Computed properties of LiLaSn2O6 (Cm)

LiLaSn2O6 was built from NaLaHf2O6 (Cm; itself made from BaTiO3 by substitution) by replacing Na by Li, then relaxing it anew from a structure of space group Cm, then replacing Hf by Sn.

How was it computed?
We optimised the atoms and lattice with plane-wave PBEsol in Quantum ESPRESSO, keeping the symmetry. We then ran the hybrid HSE06@PBE (GPAW) on the result. For comparison we relaxed it with the machine-learned potential MACE-MPA-0.

Computing times, on virtual CPUs of a shared server
Method | k-points | One run
PBEsol (Quantum ESPRESSO) | 6×6×3 | 2.4 min on 6 CPUs
r2SCAN (VASP) | 6×6×3 | not given
HSE06@PBE (GPAW) | 4×4×2 | not given
MACE-MPA-0 | n/a | under 1 s on 1 CPU
One run is the wall time to compute the 10-atom cell from scratch, at fixed geometry with those k-points, plus any analysis of its bands, orbitals and charges, which differs between methods.

A machine-learned potential finds that this structure, once disturbed, distorts and gains at least 100 meV per atom.

Where are the atoms?
The crystal is monoclinic (Cm). Its primitive cell in fractional coordinates:
a, b, c = 4.041, 4.041, 8.146 Å; α, β, γ = 91.01°, 91.01°, 89.35°
O 0.0148 0.5149 0.201
O 0.5149 0.0148 0.201
O 0.5646 0.5646 0.4943
O 0.008 0.5477 0.7605
O 0.5477 0.008 0.7605
O 0.5242 0.5242 0.9893
Li 0.8851 0.8851 0.573
La 0.9879 0.9879 0.0022
Sn 0.5129 0.5129 0.2519
Sn 0.4976 0.4976 0.7372

Li has 3 O at 1.94 to 2.11 Å; Sn has 6 O at 1.99 to 2.14 Å.

What does the calculation predict?
Property | Method and value
Band gap (eV) | PBEsol gives 1.55, HSE06@PBE gives 3.25
Formation energy (eV/atom) | PBEsol gives −2.120, MACE-MPA-0 gives −2.225
Volume per atom (Å³) | PBEsol gives 13.30, MACE-MPA-0 gives 13.63
Bulk modulus (GPa) | MACE-MPA-0 gives 129

In PBEsol the gap is indirect; the valence edge is mainly O p; the conduction edge is mainly Sn s and O s.

What is known of its stability?
At 0 K, MACE-MPA-0 finds it unstable, with imaginary vibration in a supercell of 40 atoms (down to 176i cm⁻¹).